Orthorhombic TiVSi4 from first principles

The starting structure is that of TiSi2 (Fddd), with 1/2 of the Ti replaced by V in one ordered arrangement.

The geometry is from PBE (VASP, 500 eV cutoff) under symmetry constraints. Values from the machine-learned potential SevenNet-0 follow a separate relaxation.

Computing times, on virtual CPUs of a shared server
Method | k-points | One run
PBE (VASP) | 10×10×10 | 3.9 min on 1 CPU
SevenNet-0 | n/a | under 1 s on 1 CPU
One run is the wall time to compute the 6-atom cell from scratch, at fixed geometry with those k-points, plus any analysis of its bands, orbitals and charges, which differs between methods.

The density of states is a broadened average over interpolated bands, and can be 20% or more from the value at the Fermi level itself.

The crystal is orthorhombic (F222). Its primitive cell in extended XYZ format, in Å:
6
Lattice="0 4.0629 4.2307 2.346 0 4.2307 2.346 4.0629 0" pbc="T T T"
Si 2.346 6.804 4.231
Si 2.346 1.321 4.231
Si 1.173 0.724 2.115
Si 1.173 3.339 2.115
Ti 3.519 6.094 6.346
V 2.346 4.063 4.231

At 0 K, SevenNet-0 finds no imaginary vibration in a supercell of 48 atoms.

Property | PBE | SevenNet-0
Formation energy (eV/atom) | −0.506 | −0.532
Volume per atom (Å³) | 13.44 | 13.49
Bulk modulus (GPa) | n/a | 168
Density of states at E_F (states/eV per atom) | 0.34 | n/a

It has no band gap in PBE, and the states at the Fermi level are mainly V d and Ti d.